Relaxed structures: MoIn2SbO8

One point defect at a time was put into MoIn2SbO8: O vacancy (next to 1 Mo); O vacancy (next to 2 In and 1 Sb); O vacancy (next to 1 In, 1 Mo and 1 Sb). The perfect cell has 24 atoms. Its lattice was held, and the atoms relaxed.

MoIn2SbO8 (Cmmm), spin-polarized, not the ground state, relaxed in HSE06:
{"group": "Cmmm", "cell": {"a": 6.639, "b": 6.859, "c": 6.371}, "sites": [["In", "4k", 0, 0, 0.2503], ["Mo", "2b", 0, 0.5, 0], ["O", "4g", 0.217, 0, 0], ["O", "4h", 0.2078, 0, 0.5], ["O", "8n", 0, 0.3188, 0.249], ["Sb", "2c", 0, 0.5, 0.5]]}

A neutral O vacancy (next to 1 Mo) in MoIn2SbO8 (Cmmm), 24-atom cell, spin-polarized, not the ground state, relaxed in r2SCAN (doubtful: the result may have an error that comes from the set-up or the analysis):
{"group": "Imm2", "cell": {"a": 6.855, "b": 12.804, "c": 6.654}, "sites": [["In", "4d", 0, 0.1122, 0.0493], ["In", "4d", 0, 0.3719, 0.9864], ["Mo", "2a", 0, 0, 0.5149], ["Mo", "2b", 0, 0.5, 0.4926], ["O", "2a", 0, 0, 0.7725], ["O", "2b", 0, 0.5, 0.2111], ["O", "2b", 0, 0.5, 0.7821], ["O", "4d", 0, 0.238, 0.796], ["O", "4d", 0, 0.2543, 0.2082], ["O", "8e", 0.1805, 0.121, 0.4773], ["O", "8e", 0.1816, 0.3755, 0.5039], ["Sb", "4d", 0, 0.2503, 0.5034]]}

A neutral O vacancy (next to 1 Mo) in MoIn2SbO8 (Cmmm), 24-atom cell, spin-polarized, not the ground state, relaxed in PBEsol (doubtful):
{"group": "Imm2", "cell": {"a": 6.865, "b": 12.809, "c": 6.671}, "sites": [["In", "4d", 0, 0.1143, 0.0426], ["In", "4d", 0, 0.3739, 0.9864], ["Mo", "2a", 0, 0, 0.5163], ["Mo", "2b", 0, 0.5, 0.4917], ["O", "2a", 0, 0, 0.7765], ["O", "2b", 0, 0.5, 0.2107], ["O", "2b", 0, 0.5, 0.7831], ["O", "4d", 0, 0.2384, 0.8023], ["O", "4d", 0, 0.2554, 0.2045], ["O", "8e", 0.1804, 0.1154, 0.4766], ["O", "8e", 0.1827, 0.3819, 0.5049], ["Sb", "4d", 0, 0.2506, 0.5042]]}

A neutral O vacancy (next to 1 Mo) in MoIn2SbO8 (Cmmm), 24-atom cell, spin-polarized, not the ground state, relaxed in HSE06 (doubtful: the result may have an error that comes from the set-up or the analysis):
{"group": "Imm2", "cell": {"a": 6.859, "b": 12.742, "c": 6.639}, "sites": [["In", "4d", 0, 0.1123, 0.0501], ["In", "4d", 0, 0.3717, 0.9855], ["Mo", "2a", 0, 0, 0.5149], ["Mo", "2b", 0, 0.5, 0.4926], ["O", "2a", 0, 0, 0.7697], ["O", "2b", 0, 0.5, 0.2138], ["O", "2b", 0, 0.5, 0.7819], ["O", "4d", 0, 0.2382, 0.795], ["O", "4d", 0, 0.2544, 0.2085], ["O", "8e", 0.1797, 0.1213, 0.4771], ["O", "8e", 0.1807, 0.3754, 0.5046], ["Sb", "4d", 0, 0.2503, 0.5033]]}

A neutral O vacancy (next to 2 In and 1 Sb) in MoIn2SbO8 (Cmmm), 24-atom cell, spin-polarized, not the ground state, relaxed in r2SCAN:
{"group": "Imm2", "cell": {"a": 6.855, "b": 12.804, "c": 6.654}, "sites": [["In", "4d", 0, 0.1252, 0.0047], ["In", "4d", 0, 0.373, 0.9844], ["Mo", "4d", 0, 0.2513, 0.5], ["O", "2a", 0, 0, 0.2092], ["O", "2a", 0, 0, 0.7971], ["O", "2b", 0, 0.5, 0.7844], ["O", "4d", 0, 0.2457, 0.7854], ["O", "4d", 0, 0.253, 0.2152], ["O", "8e", 0.1845, 0.3666, 0.5068], ["O", "8e", 0.1862, 0.1221, 0.5033], ["Sb", "2a", 0, 0, 0.5027], ["Sb", "2b", 0, 0.5, 0.4808]]}

A neutral O vacancy (next to 2 In and 1 Sb) in MoIn2SbO8 (Cmmm), 24-atom cell, spin-polarized, not the ground state, relaxed in PBEsol:
{"group": "Imm2", "cell": {"a": 6.865, "b": 12.809, "c": 6.671}, "sites": [["In", "4d", 0, 0.126, 0.0024], ["In", "4d", 0, 0.3739, 0.9927], ["Mo", "4d", 0, 0.2511, 0.501], ["O", "2a", 0, 0, 0.2058], ["O", "2a", 0, 0, 0.798], ["O", "2b", 0, 0.5, 0.7887], ["O", "4d", 0, 0.2482, 0.7857], ["O", "4d", 0, 0.2508, 0.2153], ["O", "8e", 0.1838, 0.1241, 0.5036], ["O", "8e", 0.1844, 0.3633, 0.5011], ["Sb", "2a", 0, 0, 0.5013], ["Sb", "2b", 0, 0.5, 0.4874]]}

A neutral O vacancy (next to 2 In and 1 Sb) in MoIn2SbO8 (Cmmm), 24-atom cell, spin-polarized, not the ground state, relaxed in HSE06:
{"group": "Imm2", "cell": {"a": 6.859, "b": 12.742, "c": 6.639}, "sites": [["In", "4d", 0, 0.1249, 0.0053], ["In", "4d", 0, 0.3718, 0.9808], ["Mo", "4d", 0, 0.2514, 0.4991], ["O", "2a", 0, 0, 0.2099], ["O", "2a", 0, 0, 0.7969], ["O", "2b", 0, 0.5, 0.7852], ["O", "4d", 0, 0.2444, 0.784], ["O", "4d", 0, 0.2537, 0.2162], ["O", "8e", 0.1838, 0.3664, 0.5089], ["O", "8e", 0.1861, 0.1219, 0.5031], ["Sb", "2a", 0, 0, 0.5031], ["Sb", "2b", 0, 0.5, 0.4806]]}

A neutral O vacancy (next to 1 In, 1 Mo and 1 Sb) in MoIn2SbO8 (Cmmm), 24-atom cell, spin-polarized, not the ground state, relaxed in r2SCAN (doubtful):
23
Lattice="6.6544 0 0 0 -6.855 0 3.3272 3.4275 -6.402" pbc="T T T"
O 5.242 0.1 -6.352
O 8.067 0.1 -6.352
O 4.811 3.301 -6.348
O 8.498 3.301 -6.348
O 6.654 -2.186 -4.916
O 3.327 -1.255 -4.835
In 6.654 -0.069 -4.771
O 3.327 1.274 -4.812
In 3.327 -3.424 -4.745
Sb 6.654 -3.802 -3.28
Sb 3.327 0.019 -3.287
O 1.958 -3.342 -3.158
O 4.696 -3.342 -3.158
O 5.291 0.073 -3.185
O 8.018 0.073 -3.185
O 6.654 -2.344 -1.66
O 3.327 -1.111 -1.658
O 3.327 -5.497 -1.628
In 3.327 -3.238 -1.582
In 6.654 -0.195 -1.563
O 6.654 -4.83 -1.393
Mo 3.327 -6.609 -0.129
Mo 6.654 -3.456 -0.052

A neutral O vacancy (next to 1 In, 1 Mo and 1 Sb) in MoIn2SbO8 (Cmmm), 24-atom cell, spin-polarized, not the ground state, relaxed in PBEsol:
23
Lattice="6.6706 0 0 0 -6.8653 0 3.3353 3.4327 -6.4044" pbc="T T T"
O 5.265 0.083 -6.362
O 8.076 0.083 -6.362
O 4.82 3.327 -6.347
O 8.521 3.327 -6.347
O 3.335 -1.269 -4.954
O 3.335 1.285 -4.966
O 6.671 -2.258 -4.922
In 3.335 -3.428 -4.758
In 6.671 -0.131 -4.788
Sb 3.335 0.002 -3.314
Sb 6.671 -3.857 -3.239
O 1.977 -3.332 -3.161
O 4.694 -3.332 -3.161
O 5.351 0.108 -3.194
O 7.99 0.108 -3.194
In 3.335 -3.225 -1.575
O 6.671 -2.356 -1.635
In 6.671 -0.189 -1.558
O 3.335 -5.469 -1.536
O 3.335 -1.108 -1.523
O 6.671 -4.838 -1.352
Mo 3.335 -6.606 -0.147
Mo 6.671 -3.438 -0.032

A neutral O vacancy (next to 1 In, 1 Mo and 1 Sb) in MoIn2SbO8 (Cmmm), 24-atom cell, spin-polarized, not the ground state, relaxed in HSE06 (doubtful):
23
Lattice="6.6385 0 0 0 -6.8589 0 3.3193 3.4294 -6.371" pbc="T T T"
O 5.22 0.106 -6.318
O 8.057 0.106 -6.318
O 4.808 3.292 -6.318
O 8.469 3.292 -6.318
O 6.639 -2.183 -4.913
O 3.319 -1.246 -4.805
O 3.319 1.276 -4.781
In 3.319 -3.423 -4.718
In 6.639 -0.093 -4.749
Sb 6.639 -3.804 -3.258
Sb 3.319 0.025 -3.272
O 5.276 0.081 -3.171
O 8.001 0.081 -3.171
O 1.951 -3.346 -3.14
O 4.687 -3.346 -3.14
O 3.319 -1.11 -1.664
O 3.319 -5.507 -1.613
In 3.319 -3.238 -1.575
O 6.639 -2.343 -1.646
In 6.639 -0.193 -1.556
O 6.639 -4.823 -1.388
Mo 3.319 -6.627 -0.131
Mo 6.639 -3.455 -0.055
